Crystal record: AgPbSn (Fmmm)

The starting structure is that of AuPb2 (I4/mcm), with half of the Pb replaced by Sn and Au replaced by Ag in one ordered arrangement.

How was it computed?
PBEsol: plane-wave DFT (GPAW), gave the structure
MACE-MPA-0: machine-learned potential, relaxed for itself

Computing times, on virtual CPUs of a shared server
Method | k-points | One run
PBEsol (GPAW) | 9×9×9 | 3.5 min on 8 CPUs
r2SCAN (VASP) | 9×9×9 | not given
MACE-MPA-0 | n/a | under 1 s on 1 CPU
One run is the wall time to compute the 6-atom cell from scratch, at fixed geometry with those k-points, plus any analysis of its bands, orbitals and charges, which differs between methods.

The density of states is a broadened average over interpolated bands, and can be 20% or more from the value at the Fermi level itself.

What does the calculation predict?
Formation energy (eV/atom): PBEsol gives −0.006, MACE-MPA-0 gives 0.015
Volume per atom (Å³): PBEsol gives 24.01, MACE-MPA-0 gives 25.63
Bulk modulus (GPa): MACE-MPA-0 gives 48
Density of states at E_F (states/eV per atom): PBEsol gives 0.39

It has no band gap in PBEsol.

What is known of its stability?
At 0 K, MACE-MPA-0 finds no imaginary vibration in a supercell of 48 atoms.

Where are the atoms?
The crystal is orthorhombic, Fmmm (No. 69), with a = 5.698 Å, b = 9.842 Å, c = 10.276 Å. Its sites are Ag 8f (1/4, 1/4, 1/4); Sn 8i (0, 0, 0.3426); Pb 8h (0, 0.160, 0).